Relaxed structures: WMo2S2Se4

In WMo2S2Se4, every Mo atom was replaced by V, Ta or Re. Each began in the structure of WMo2S2Se4, and the atoms and the lattice relaxed within its symmetry.

WMo2S2Se4 (Cm), relaxed in r2SCAN+D3(BJ) (VASP):
{"group": "Cm", "cell": {"a": 15.913, "b": 3.263, "c": 7.425, "beta": 113.33}, "sites": [["Mo", "2a", 0.1088, 0, 0.2175], ["Mo", "2a", 0.2771, 0.5, 0.5543], ["S", "2a", 0.0025, 0.5, 0.2447], ["S", "2a", 0.1091, 0.5, 0.9778], ["Se", "2a", 0.163, 0, 0.5866], ["Se", "2a", 0.2783, 0, 0.2969], ["Se", "2a", 0.3329, 0.5, 0.9249], ["Se", "2a", 0.4477, 0.5, 0.6345], ["W", "2a", 0.4478, 0, 0.8945]]}

WV2S2Se4 (Cm), relaxed in r2SCAN+D3(BJ) (VASP):
{"group": "Cm", "cell": {"a": 15.602, "b": 3.262, "c": 7.245, "beta": 111.74}, "sites": [["S", "2a", 0.3897, 0, 0.0206], ["S", "2a", 0.4961, 0, 0.7526], ["Se", "2a", 0.0517, 0, 0.3732], ["Se", "2a", 0.17, 0, 0.0719], ["Se", "2a", 0.2254, 0.5, 0.6962], ["Se", "2a", 0.3345, 0.5, 0.4215], ["V", "2a", 0.2163, 0, 0.4322], ["V", "2a", 0.396, 0.5, 0.7928], ["W", "2a", 0.053, 0.5, 0.1073]]}

WV2S2Se4 (Cm), relaxed in rev-vdW-DF2 (VASP):
{"group": "Cm", "cell": {"a": 15.565, "b": 3.263, "c": 7.223, "beta": 111.47}, "sites": [["S", "2a", 0.389, 0, 0.0222], ["S", "2a", 0.4967, 0, 0.7511], ["Se", "2a", 0.0509, 0, 0.3764], ["Se", "2a", 0.1711, 0, 0.0696], ["Se", "2a", 0.2243, 0.5, 0.6978], ["Se", "2a", 0.3354, 0.5, 0.4188], ["V", "2a", 0.2165, 0, 0.4324], ["V", "2a", 0.3955, 0.5, 0.7919], ["W", "2a", 0.0533, 0.5, 0.1082]]}

WTa2S2Se4 (Cm), relaxed in rev-vdW-DF2 (VASP):
{"group": "Cm", "cell": {"a": 16.069, "b": 3.358, "c": 7.402, "beta": 111.55}, "sites": [["S", "2a", 0.1066, 0.5, 0.9666], ["S", "2a", 0.4989, 0, 0.244], ["Se", "2a", 0.1638, 0, 0.5864], ["Se", "2a", 0.2764, 0, 0.2948], ["Se", "2a", 0.3342, 0.5, 0.9397], ["Se", "2a", 0.4524, 0.5, 0.6315], ["Ta", "2a", 0.1035, 0, 0.2065], ["Ta", "2a", 0.2863, 0.5, 0.5726], ["W", "2a", 0.4454, 0, 0.8896]]}

WRe2S2Se4 (Cm), relaxed in rev-vdW-DF2 (VASP):
{"group": "Cm", "cell": {"a": 16.054, "b": 3.156, "c": 7.518, "beta": 111.11}, "sites": [["Re", "2a", 0.0979, 0, 0.195], ["Re", "2a", 0.2949, 0.5, 0.5905], ["S", "2a", 0.1075, 0.5, 0.9681], ["S", "2a", 0.4971, 0, 0.2388], ["Se", "2a", 0.1661, 0, 0.5668], ["Se", "2a", 0.2713, 0, 0.3094], ["Se", "2a", 0.3306, 0.5, 0.94], ["Se", "2a", 0.4553, 0.5, 0.6308], ["W", "2a", 0.4467, 0, 0.8923]]}

WV2S2Se4 (Cm), held on the lattice of WMo2S2Se4, relaxed in r2SCAN+D3(BJ) (VASP):
{"group": "Cm", "cell": {"a": 15.914, "b": 3.263, "c": 7.425, "beta": 113.34}, "sites": [["S", "2a", 0.0053, 0.5, 0.2433], ["S", "2a", 0.1088, 0.5, 0.9838], ["Se", "2a", 0.1669, 0, 0.574], ["Se", "2a", 0.2733, 0, 0.3073], ["Se", "2a", 0.3315, 0.5, 0.9234], ["Se", "2a", 0.4469, 0.5, 0.6318], ["V", "2a", 0.104, 0, 0.2074], ["V", "2a", 0.2837, 0.5, 0.5676], ["W", "2a", 0.447, 0, 0.893]]}

WV2S2Se4 (Cm), held on the lattice of WMo2S2Se4, relaxed in rev-vdW-DF2 (VASP):
{"group": "Cm", "cell": {"a": 15.923, "b": 3.264, "c": 7.431, "beta": 113.37}, "sites": [["S", "2a", 0.005, 0.5, 0.2441], ["S", "2a", 0.1092, 0.5, 0.9831], ["Se", "2a", 0.1663, 0, 0.576], ["Se", "2a", 0.2741, 0, 0.3063], ["Se", "2a", 0.3306, 0.5, 0.925], ["Se", "2a", 0.4474, 0.5, 0.6294], ["V", "2a", 0.1045, 0, 0.2084], ["V", "2a", 0.2835, 0.5, 0.5674], ["W", "2a", 0.4466, 0, 0.892]]}
